Orthorhombic Al2MnWO8 from first principles

The starting structure is a calculated one from the Alexandria database (agm004903073).

Method
We optimised the atoms and lattice with plane-wave r2SCAN in our DFT code, keeping the symmetry. We then ran the hybrid HSE06 (our DFT code) on the result. For comparison we relaxed it with PBEsol (our DFT code).

Computing times, on virtual CPUs of a shared AMD EPYC server
Method | k-points | One run
r2SCAN (our DFT code) | 6×6×5 | 60 s on 1 CPU
r2SCAN (VASP) | 6×6×5 | not given
PBEsol (our DFT code) | 6×6×5 | 38 s on 1 CPU
TASK (VASP) | 6×6×5 | not given
r2SCAN+rVV10 (our DFT code) | 6×6×5 | 39 s on 1 CPU
HISS (our DFT code) | 4×4×3 | 53 s on 2 CPUs
HSE06 (our DFT code) | 4×4×3 | 45 s on 2 CPUs
HSE06 (VASP) | 4×4×3 | not given
PBEsol+DMFT (w2dynamics) | 8×8×6 | not given
One run is the wall time to compute the 12-atom cell from scratch, at fixed geometry with those k-points, plus any analysis of its bands, orbitals and charges, which differs between methods. Semilocal runs correct the energies, forces and stresses of HISS (our DFT code), HSE06 (our DFT code) and HSE06 (VASP) for a coarse k-mesh, and a single run's time leaves them out. DMFT's k-points and times are for primitive cells, which can have fewer atoms, and one run covers its bands and all the iterations of its loop.

Spin-orbit coupling is left out of the properties listed below, though the crystal holds W. The formation energy's elemental references include antiferromagnetic fcc Mn. The HSE06 k-mesh is coarse, which can put its gap about 0.1 eV off. Bulk Al2MnWO8 was computed with parallel spins. At its relaxed geometry under PBEsol, the lower of two antiparallel starts ends within 15 meV per magnetic atom, so the true order is left open.

Structure
The crystal is orthorhombic (Cmmm). Its primitive cell in extended XYZ format, in Å:
12
Lattice="3.1075 -3.2363 0 3.1075 3.2363 0 0 0 5.7277" pbc="T T T"
O 1.873 0 0
O 4.342 0 0
O 1.915 0 2.864
O 4.3 0 2.864
O 3.108 -1.968 1.444
O 3.108 1.968 4.284
O 3.108 1.968 1.444
O 3.108 -1.968 4.284
Al 3.108 0 1.384
Al 3.108 0 4.344
Mn 0 0 0
W 0 0 2.864

Properties
Property | r2SCAN | HSE06 | PBEsol
Band gap (eV) | 1.07 | 1.97 | 0.38
Formation energy (eV/atom) | −2.614 | n/a | −2.414
Spin moment per atom (μB) | 0.25 | 0.25 | 0.25
Volume per atom (Å³) | 9.60 | n/a | 9.60

In r2SCAN the valence edge is mainly O p; the conduction edge is mainly Mn d and W d. The hybrid HISS in our DFT code disagrees on the band gap, giving 2.59 eV. Dynamical mean-field theory (PBEsol+DMFT in w2dynamics; U = 6.8 eV and J = 0.76 eV on Mn d; a static U of 8 eV on O p) describes the paramagnet at 600 K. Such results depend on U and J, and a gap is typically 0.6 eV off. The paramagnet is an insulator, whose states are 50% Mn d just below the gap and 34% just above. It has a gap of about 1.8 eV and unscreened d moments of up to 3.0 μB.

Stability
At 0 K, PBEsol finds no imaginary vibration at the zone centre.